Relaxed structures: K2CO3

One point defect at a time was put into K2CO3: C vacancy; O vacancy (site 2 of 2); Cu interstitial. The perfect cell has 36 atoms. Its lattice was held, and the atoms relaxed.

A neutral C vacancy in K2CO3 (C2/c), 36-atom cell, relaxed in r2SCAN:
35
Lattice="-1.5214 -5.0153 -6.6316 -1.5214 5.0153 -6.6316 6.8676 0 -6.6225" pbc="T T T"
K 3.48 0.272 -16.459
O 1.159 1.093 -15.285
O 2.955 -2.066 -14.995
O 4.668 1.521 -14.239
K 2.715 0.019 -13.238
O 0.51 -1.167 -12.126
O 4.99 -2.994 -11.861
K -0.553 1.731 -11.785
O 3.331 3.998 -11.812
C 4.968 -1.718 -11.653
K 2.231 -3.443 -11.6
O 2.231 2.06 -11.6
C 2.231 3.355 -11.6
C -0.506 -1.718 -11.547
K 5.015 1.731 -11.415
O -1.507 -0.996 -11.162
O 3.952 -1.167 -11.074
K 1.748 0.019 -9.962
O -0.206 1.521 -8.961
O 5.438 0.939 -8.587
K 1.772 3.414 -8.411
C 1.579 -3.357 -8.285
K -1.203 -1.914 -8.289
C 4.404 1.659 -8.283
O -1.203 2.349 -8.289
O 1.507 -2.066 -8.205
K 4.211 -1.601 -8.157
O 0.546 -4.077 -7.982
O 3.303 1.093 -7.915
K 0.982 0.272 -6.741
K -1.481 4.787 -6.621
O -0.898 -0.996 -5.415
O 2.653 -1.018 -4.756
O 0.994 2.021 -4.708
K 0.597 -0.228 -3.325

A neutral C vacancy in K2CO3 (C2/c), 36-atom cell, relaxed in PBEsol:
35
Lattice="-1.5351 -4.9831 -6.6931 -1.5351 4.9831 -6.6931 6.8295 0 -6.661" pbc="T T T"
K 3.275 0.138 -16.643
O 1.086 1.057 -15.415
O 2.892 -2.026 -15.062
O 4.54 1.344 -14.484
K 2.597 0.041 -13.36
O 0.475 -1.069 -12.166
O 3.27 3.984 -12.015
O 4.945 -2.974 -11.813
K 2.193 -3.371 -11.694
C -0.563 -1.683 -11.69
C 4.949 -1.683 -11.699
K -0.602 1.687 -11.67
K 4.987 1.687 -11.719
O 2.193 2.042 -11.694
C 2.193 3.338 -11.694
O -1.609 -1.011 -11.322
O 3.911 -1.069 -11.222
K 1.789 0.041 -10.028
O -0.154 1.344 -8.904
O 5.439 0.974 -8.663
C 1.533 -3.322 -8.361
K -1.222 -1.7 -8.364
O -1.222 2.169 -8.364
K 1.701 3.354 -8.392
O 1.494 -2.026 -8.327
K 4.22 -1.629 -8.304
C 4.388 1.661 -8.335
O 0.482 -4.009 -8.033
O 3.3 1.057 -7.973
K 1.111 0.138 -6.746
K -1.513 4.904 -6.674
O -0.834 -1.011 -5.405
O 0.976 2.01 -4.883
O 2.651 -1 -4.681
K 0.604 -0.08 -3.36

A neutral O vacancy (site 2 of 2) in K2CO3 (C2/c), 36-atom cell, relaxed in r2SCAN:
35
Lattice="-1.5214 -5.0153 -6.6316 -1.5214 5.0153 -6.6316 6.8676 0 -6.6225" pbc="T T T"
K 3.269 0.02 -16.575
O 1.133 1.128 -15.392
O 2.869 -2.014 -14.914
O 4.604 1.128 -14.437
K 2.468 0.02 -13.253
O 0.443 -1.305 -12.056
O 3.296 3.953 -12
K 2.301 -3.366 -11.668
O 5.057 -2.953 -11.684
C -0.565 -1.992 -11.603
C 5.03 -1.662 -11.608
K -0.565 1.791 -11.603
C 2.229 3.353 -11.589
K 4.957 1.65 -11.529
O 2.202 2.062 -11.513
O -1.574 -1.305 -11.15
O 3.962 -1.062 -11.196
K 1.806 -0.1 -9.963
O -0.21 1.031 -8.709
O 5.458 1.066 -8.621
O -1.236 3.003 -8.485
K 1.593 3.347 -8.382
K 4.39 -1.593 -8.283
C -1.237 1.72 -8.332
C 4.39 1.708 -8.283
C 1.628 -3.295 -8.242
K -1.202 -1.668 -8.193
O 1.627 -2.012 -8.09
O 0.601 -3.984 -7.865
O 3.321 1.066 -7.944
K 1.243 0.148 -6.611
K -1.415 4.916 -6.611
O -0.797 -0.977 -5.332
O 2.709 -0.977 -4.611
K 0.669 0.148 -3.331

A neutral O vacancy (site 2 of 2) in K2CO3 (C2/c), 36-atom cell, relaxed in PBEsol:
35
Lattice="-1.5351 -4.9831 -6.6931 -1.5351 4.9831 -6.6931 6.8295 0 -6.661" pbc="T T T"
K 3.208 0.008 -16.708
O 1.099 1.103 -15.496
O 2.82 -1.987 -15.035
O 4.54 1.103 -14.575
K 2.431 0.008 -13.362
O 0.431 -1.305 -12.122
O 3.262 3.94 -12.078
K 2.262 -3.347 -11.725
O 5.015 -2.949 -11.737
C -0.595 -1.986 -11.705
C 4.987 -1.653 -11.688
K 4.912 1.636 -11.653
K -0.595 1.775 -11.705
C 2.187 3.33 -11.689
O 2.159 2.034 -11.641
O -1.622 -1.305 -11.288
O 3.912 -1.043 -11.299
K 1.789 -0.078 -10.042
O -0.211 1.031 -8.77
O 5.429 1.055 -8.672
O -1.253 3.001 -8.526
C -1.252 1.711 -8.4
K 1.559 3.334 -8.43
C 1.597 -3.272 -8.317
K -1.215 -1.65 -8.287
K 4.355 -1.585 -8.342
C 4.355 1.7 -8.342
O 1.598 -1.983 -8.191
O 3.28 1.055 -8.012
O 0.556 -3.952 -7.947
K 1.227 0.143 -6.668
K -1.444 4.905 -6.675
O -0.793 -0.973 -5.375
O 2.673 -0.973 -4.649
K 0.652 0.143 -3.356

A neutral Cu interstitial in K2CO3 (C2/c), 36-atom cell, spin-polarized, relaxed in r2SCAN:
37
Lattice="-1.5214 -5.0153 -6.6316 -1.5214 5.0153 -6.6316 6.8676 0 -6.6225" pbc="T T T"
K 3.188 0.072 -16.625
O 1.061 0.995 -15.255
O 4.598 0.969 -14.631
O 3.376 -2.698 -13.729
K 2.595 -0.144 -13.319
K 5.248 -4.81 -13.162
O 2.978 4.125 -12.39
O 0.453 -1.041 -12.041
K 5.141 1.666 -12.007
C 2.125 3.413 -11.754
C -0.587 -1.686 -11.619
K -0.55 1.671 -11.635
O 2.312 2.106 -11.637
C 5.077 -1.572 -11.537
K 2.207 -3.288 -11.432
O -1.639 -1.042 -11.247
O 4.021 -0.902 -11.231
O 5.19 -2.797 -11.149
K 1.802 -0.075 -10.031
Cu 3.315 2.375 -9.825
O -0.177 1.145 -8.787
O 5.427 0.86 -8.699
K 4.385 -1.732 -8.454
O 1.551 -2.052 -8.407
C 1.54 -3.338 -8.291
K -1.237 -1.701 -8.346
C -1.24 1.691 -8.301
O 3.268 1.166 -8.15
O -1.271 2.963 -8.066
C 4.547 1.475 -7.992
K 1.34 3.479 -8.016
O 0.478 -3.931 -7.853
K 1.328 0.024 -6.722
O -0.823 -1.017 -5.572
O 0.957 2.038 -4.956
O 2.574 -1.089 -4.637
K 0.56 -0.077 -3.347

A neutral Cu interstitial in K2CO3 (C2/c), 36-atom cell, spin-polarized, relaxed in PBEsol:
37
Lattice="-1.5351 -4.9831 -6.6931 -1.5351 4.9831 -6.6931 6.8295 0 -6.661" pbc="T T T"
K 3.157 0.049 -16.714
O 1.04 0.985 -15.364
O 4.533 0.971 -14.713
O 3.288 -2.633 -13.876
K 2.541 -0.109 -13.393
K 5.187 -4.793 -13.276
O 2.952 4.083 -12.513
O 0.421 -1.003 -12.119
K 5.097 1.641 -12.081
C 2.087 3.392 -11.862
C -0.622 -1.672 -11.731
K -0.592 1.663 -11.703
O 2.266 2.08 -11.71
K 2.195 -3.274 -11.56
C 5.022 -1.592 -11.626
O -1.688 -1.049 -11.353
O 5.111 -2.841 -11.288
O 3.964 -0.919 -11.319
K 1.762 -0.096 -10.104
Cu 3.226 2.362 -9.926
O 5.41 0.874 -8.758
O -0.192 1.104 -8.828
O 1.533 -2.026 -8.456
K 4.358 -1.706 -8.526
C -1.257 1.679 -8.369
C 1.525 -3.317 -8.345
K -1.236 -1.68 -8.342
O 3.227 1.178 -8.27
O -1.284 2.964 -8.195
C 4.505 1.497 -8.084
K 1.322 3.45 -8.028
O 0.457 -3.916 -7.916
K 1.318 0.023 -6.783
O -0.814 -1.022 -5.577
O 0.948 2.016 -5.054
O 2.538 -1.063 -4.719
K 0.579 -0.04 -3.376
